In3GaAl2Sb3As3 (Pmm2)

This crystal was built from In3GaAl2Sb6 (P-4m2; itself made from InAlSb2 by substitution) by making a 1 + 1 superlattice of Sb and As (100) planes.

We optimised the atoms and lattice with plane-wave PBEsol in VASP, keeping the symmetry. We then ran r2SCAN (VASP) on the result. For comparison we relaxed it with the machine-learned potential MACE-MPA-0.

Computing times, on virtual CPUs of a shared server
Method | k-points | One run
PBEsol (VASP) | 6×6×1 | 7.4 min on 1 CPU
r2SCAN (VASP) | 6×6×1 | 8.9 min on 2 CPUs
MACE-MPA-0 | n/a | under 1 s on 1 CPU
One run is the wall time to compute the 12-atom cell from scratch, at fixed geometry with those k-points, plus any analysis of its bands, orbitals and charges, which differs between methods.

The crystal is orthorhombic (Pmm2). Its primitive cell in JSON:
{"lattice_angstrom": [[0.0, 0.0, 4.2914], [4.3454, 0.0, 0.0], [0.0, 18.3444, 0.0]], "species": ["Al", "Al", "Ga", "In", "In", "In", "As", "As", "As", "Sb", "Sb", "Sb"], "fractional": [[0.0, 0.0, 0.6608], [0.0, 0.0, 0.3274], [0.0, 0.0, 0.9949], [0.5, 0.5, 0.8398], [0.5, 0.5, 0.5063], [0.5, 0.5, 0.1729], [0.5, 0.0, 0.9224], [0.5, 0.0, 0.5893], [0.5, 0.0, 0.2558], [0.0, 0.5, 0.7436], [0.0, 0.5, 0.4102], [0.0, 0.5, 0.0767]]}

Al has 2 As at 2.51 to 2.52 and 2 Sb at 2.65 Å; In has 2 As at 2.65 and 2 Sb at 2.78 Å; Ga has 2 As at 2.52 and 2 Sb at 2.64 Å.

Method | Band gap (eV) | Formation energy (eV/atom) | Volume per atom (Å³) | Bulk modulus (GPa)
PBEsol | 0.00 | −0.153 | 28.51 | n/a
MACE-MPA-0 | n/a | −0.208 | 29.55 | 50
r2SCAN | 0.32 | n/a | n/a | n/a

It has no band gap in PBEsol.

At 0 K, MACE-MPA-0 finds no imaginary vibration in a supercell of 48 atoms.